Relaxed structures: LiLuTe2

In LiLuTe2, every Lu atom was replaced by Sc, Y, In or La. Each began in the structure of LiLuTe2, and the atoms and the lattice relaxed within its symmetry.

LiLuTe2 (R-3m), relaxed in r2SCAN (our DFT code):
{"group": "R-3m", "cell": {"a": 4.275, "c": 21.145}, "sites": [["Li", "3a", 0, 0, 0], ["Lu", "3b", 0, 0, 0.5], ["Te", "6c", 0, 0, 0.2495]]}

LiLuTe2 (R-3m), relaxed in LDA (VASP):
{"group": "R-3m", "cell": {"a": 4.171, "c": 20.533}, "sites": [["Li", "3a", 0, 0, 0], ["Lu", "3b", 0, 0, 0.5], ["Te", "6c", 0, 0, 0.2515]]}

LiLuTe2 (R-3m), relaxed in r2SCAN-L (VASP):
{"group": "R-3m", "cell": {"a": 4.26, "c": 21.031}, "sites": [["Li", "3a", 0, 0, 0], ["Lu", "3b", 0, 0, 0.5], ["Te", "6c", 0, 0, 0.2502]]}

LiScTe2 (R-3m), relaxed in r2SCAN-L (VASP):
{"group": "R-3m", "cell": {"a": 4.149, "c": 20.841}, "sites": [["Li", "3a", 0, 0, 0], ["Sc", "3b", 0, 0, 0.5], ["Te", "6c", 0, 0, 0.2477]]}

LiYTe2 (R-3m), relaxed in r2SCAN (our DFT code):
{"group": "R-3m", "cell": {"a": 4.348, "c": 21.238}, "sites": [["Li", "3a", 0, 0, 0], ["Te", "6c", 0, 0, 0.251], ["Y", "3b", 0, 0, 0.5]]}

LiYTe2 (R-3m), relaxed in r2SCAN-L (VASP):
{"group": "R-3m", "cell": {"a": 4.324, "c": 21.17}, "sites": [["Li", "3a", 0, 0, 0], ["Te", "6c", 0, 0, 0.2514], ["Y", "3b", 0, 0, 0.5]]}

LiInTe2 (R-3m), relaxed in r2SCAN (our DFT code) (doubtful):
{"group": "R-3m", "cell": {"a": 4.236, "c": 21.212}, "sites": [["In", "3b", 0, 0, 0.5], ["Li", "3a", 0, 0, 0], ["Te", "6c", 0, 0, 0.2478]]}

LiInTe2 (R-3m), relaxed in r2SCAN-L (VASP):
{"group": "R-3m", "cell": {"a": 4.233, "c": 21.093}, "sites": [["In", "3b", 0, 0, 0.5], ["Li", "3a", 0, 0, 0], ["Te", "6c", 0, 0, 0.2487]]}

LiLaTe2 (R-3m), relaxed in LDA (VASP):
{"group": "R-3m", "cell": {"a": 4.462, "c": 20.54}, "sites": [["La", "3b", 0, 0, 0.5], ["Li", "3a", 0, 0, 0], ["Te", "6c", 0, 0, 0.2559]]}

LiLaTe2 (R-3m), relaxed in r2SCAN-L (VASP):
{"group": "R-3m", "cell": {"a": 4.542, "c": 21.281}, "sites": [["La", "3b", 0, 0, 0.5], ["Li", "3a", 0, 0, 0], ["Te", "6c", 0, 0, 0.2543]]}

LiInTe2 (R-3m), held on the lattice of LiLuTe2, relaxed in r2SCAN (our DFT code):
{"group": "R-3m", "cell": {"a": 4.276, "c": 21.143}, "sites": [["In", "3b", 0, 0, 0.5], ["Li", "3a", 0, 0, 0], ["Te", "6c", 0, 0, 0.2475]]}

LiInTe2 (R-3m), held on the lattice of LiLuTe2, relaxed in PBEsol (our DFT code):
{"group": "R-3m", "cell": {"a": 4.21, "c": 20.755}, "sites": [["In", "3b", 0, 0, 0.5], ["Li", "3a", 0, 0, 0], ["Te", "6c", 0, 0, 0.2496]]}

LiInTe2 (R-3m), held on the lattice of LiLuTe2, relaxed in r2SCAN-L (VASP):
{"group": "R-3m", "cell": {"a": 4.261, "c": 21.03}, "sites": [["In", "3b", 0, 0, 0.5], ["Li", "3a", 0, 0, 0], ["Te", "6c", 0, 0, 0.2486]]}
